Relaxed structures: Mg4HfTiO8

Biaxial strain was applied to Mg4HfTiO8 in the (001) plane. Positive strain is tensile. Indices refer to the conventional cell of the ordered crystal (P2221). On the tetragonal axes of the simpler crystal in which Ti and Hf aren't told apart, (001) is of the type {001}. The atoms and the rest of the lattice relaxed, so that the only stress is the imposed one.

Mg4HfTiO8 (P2221), +0.8% biaxial strain in the (001) plane, relaxed in r2SCAN (VASP):
{"group": "P222_1", "cell": {"a": 6.09, "b": 6.122, "c": 8.426}, "sites": [["Hf", "2b", 0.2399, 0.5, 0.5], ["Mg", "2a", 0.2424, 0, 0.5], ["Mg", "2c", 0, 0.237, 0.75], ["Mg", "4e", 0.2522, 0.2517, 0.1224], ["O", "4e", 0.0204, 0.2514, 0.5037], ["O", "4e", 0.2621, 0.4745, 0.7445], ["O", "4e", 0.2649, 0.0219, 0.7463], ["O", "4e", 0.4828, 0.2515, 0.5166], ["Ti", "2d", 0.5, 0.2249, 0.75]]}

Mg4HfTiO8 (P2221), +0.8% biaxial strain in the (001) plane, relaxed in PBEsol (VASP):
{"group": "P222_1", "cell": {"a": 6.095, "b": 6.126, "c": 8.424}, "sites": [["Hf", "2b", 0.2417, 0.5, 0.5], ["Mg", "2a", 0.2435, 0, 0.5], ["Mg", "2c", 0, 0.2386, 0.75], ["Mg", "4e", 0.2519, 0.2519, 0.1225], ["O", "4e", 0.0215, 0.2519, 0.5032], ["O", "4e", 0.2633, 0.4745, 0.7444], ["O", "4e", 0.2657, 0.023, 0.7469], ["O", "4e", 0.4834, 0.252, 0.5171], ["Ti", "2d", 0.5, 0.225, 0.75]]}

Mg4HfTiO8 (P2221), +1.6% biaxial strain in the (001) plane, relaxed in r2SCAN (VASP):
{"group": "P222_1", "cell": {"a": 6.138, "b": 6.171, "c": 8.351}, "sites": [["Hf", "2b", 0.2398, 0.5, 0.5], ["Mg", "2a", 0.2421, 0, 0.5], ["Mg", "2c", 0, 0.2367, 0.75], ["Mg", "4e", 0.2521, 0.2519, 0.122], ["O", "4e", 0.0223, 0.2519, 0.5023], ["O", "4e", 0.2625, 0.4731, 0.7462], ["O", "4e", 0.2656, 0.0235, 0.748], ["O", "4e", 0.4809, 0.2521, 0.5152], ["Ti", "2d", 0.5, 0.2245, 0.75]]}

Mg4HfTiO8 (P2221), +1.6% biaxial strain in the (001) plane, relaxed in PBEsol (VASP):
{"group": "P222_1", "cell": {"a": 6.144, "b": 6.174, "c": 8.344}, "sites": [["Hf", "2b", 0.2416, 0.5, 0.5], ["Mg", "2a", 0.2432, 0, 0.5], ["Mg", "2c", 0, 0.2382, 0.75], ["Mg", "4e", 0.2517, 0.2521, 0.1221], ["O", "4e", 0.0234, 0.2524, 0.5016], ["O", "4e", 0.2637, 0.4729, 0.7462], ["O", "4e", 0.2664, 0.0246, 0.7486], ["O", "4e", 0.4813, 0.2526, 0.5156], ["Ti", "2d", 0.5, 0.2247, 0.75]]}

Mg4HfTiO8 (P2221), +2.4% biaxial strain in the (001) plane, relaxed in r2SCAN (VASP):
{"group": "P222_1", "cell": {"a": 6.186, "b": 6.219, "c": 8.272}, "sites": [["Hf", "2b", 0.2397, 0.5, 0.5], ["Mg", "2a", 0.2417, 0, 0.5], ["Mg", "2c", 0, 0.2364, 0.75], ["Mg", "4e", 0.2521, 0.2522, 0.1216], ["O", "4e", 0.0241, 0.2524, 0.5007], ["O", "4e", 0.2628, 0.4716, 0.748], ["O", "4e", 0.2663, 0.0251, 0.7497], ["O", "4e", 0.4789, 0.2527, 0.5137], ["Ti", "2d", 0.5, 0.2241, 0.75]]}

Mg4HfTiO8 (P2221), +2.4% biaxial strain in the (001) plane, relaxed in PBEsol (VASP):
{"group": "P222_1", "cell": {"a": 6.192, "b": 6.223, "c": 8.263}, "sites": [["Hf", "2b", 0.2415, 0.5, 0.5], ["Mg", "2a", 0.2428, 0, 0.5], ["Mg", "2c", 0, 0.2378, 0.75], ["Mg", "4e", 0.2517, 0.2525, 0.1217], ["O", "4e", 0.0252, 0.253, 0.5], ["O", "4e", 0.264, 0.4712, 0.7482], ["O", "4e", 0.2672, 0.0261, 0.7504], ["O", "4e", 0.4792, 0.2533, 0.5139], ["Ti", "2d", 0.5, 0.2242, 0.75]]}

Mg4HfTiO8 (P2221), +2.4% biaxial strain in the (001) plane, other dimensions held, relaxed in r2SCAN (VASP):
{"group": "P222_1", "cell": {"a": 6.186, "b": 6.219, "c": 8.5}, "sites": [["Hf", "2b", 0.2411, 0.5, 0.5], ["Mg", "2a", 0.2426, 0, 0.5], ["Mg", "2c", 0, 0.2394, 0.75], ["Mg", "4e", 0.2519, 0.2519, 0.1218], ["O", "4e", 0.0232, 0.2533, 0.5031], ["O", "4e", 0.2628, 0.4751, 0.7434], ["O", "4e", 0.2668, 0.025, 0.7473], ["O", "4e", 0.4822, 0.2532, 0.5175], ["Ti", "2d", 0.5, 0.2251, 0.75]]}

Mg4HfTiO8 (P2221), +2.4% biaxial strain in the (001) plane, other dimensions held, relaxed in PBEsol (VASP):
{"group": "P222_1", "cell": {"a": 6.192, "b": 6.223, "c": 8.501}, "sites": [["Hf", "2b", 0.2429, 0.5, 0.5], ["Mg", "2a", 0.2437, 0, 0.5], ["Mg", "2c", 0, 0.2412, 0.75], ["Mg", "4e", 0.2515, 0.2522, 0.1219], ["O", "4e", 0.0243, 0.2538, 0.5026], ["O", "4e", 0.264, 0.4751, 0.7432], ["O", "4e", 0.2677, 0.026, 0.7479], ["O", "4e", 0.4828, 0.2538, 0.5181], ["Ti", "2d", 0.5, 0.2252, 0.75]]}
